Relaxed structures: FeNbF6

In FeNbF6, the spins of the Fe atoms were started parallel, alternating in sign from one plane of Fe to the next, or absent. The atoms, the lattice and the sizes of the moments relaxed in each state.

FeNbF6 (Fm-3m), spins ferromagnetic, relaxed in LDA (VASP):
{"group": "Fm-3m", "cell": {"a": 7.917}, "sites": [["F", "24e", 0, 0, 0.2507], ["Fe", "4a", 0, 0, 0], ["Nb", "4b", 0, 0, 0.5]]}

FeNbF6 (started in Fm-3m), spins alternating (001) planes, relaxed in PBEsol (GPAW):
{"group": "I4/mmm", "cell": {"a": 5.633, "c": 8.066}, "sites": [["F", "4e", 0, 0, 0.2573], ["F", "8h", 0.2457, 0.2457, 0.5], ["Fe", "2a", 0, 0, 0], ["Nb", "2b", 0, 0, 0.5]]}

FeNbF6 (started in Fm-3m), spins alternating (111) planes, relaxed in PBEsol (GPAW):
{"group": "R-3m", "cell": {"a": 5.651, "c": 13.855}, "sites": [["F", "18h", 0.0077, 0.5039, 0.2482], ["Fe", "3a", 0, 0, 0], ["Nb", "3b", 0, 0, 0.5]]}

FeNbF6 (started in Fm-3m), spins alternating (311) planes, relaxed in PBEsol (GPAW):
{"group": "R-3m", "cell": {"a": 5.65, "c": 13.851}, "sites": [["F", "18h", 0.0077, 0.5038, 0.2482], ["Fe", "3a", 0, 0, 0], ["Nb", "3b", 0, 0, 0.5]]}

FeNbF6 (Fm-3m), no spin, relaxed in PBEsol (GPAW):
{"group": "Fm-3m", "cell": {"a": 7.82}, "sites": [["F", "24e", 0, 0, 0.2506], ["Fe", "4a", 0, 0, 0], ["Nb", "4b", 0, 0, 0.5]]}

FeNbF6 (Fm-3m), no spin, relaxed in LDA (VASP):
{"group": "Fm-3m", "cell": {"a": 7.747}, "sites": [["F", "24e", 0, 0, 0.2455], ["Fe", "4a", 0, 0, 0], ["Nb", "4b", 0, 0, 0.5]]}
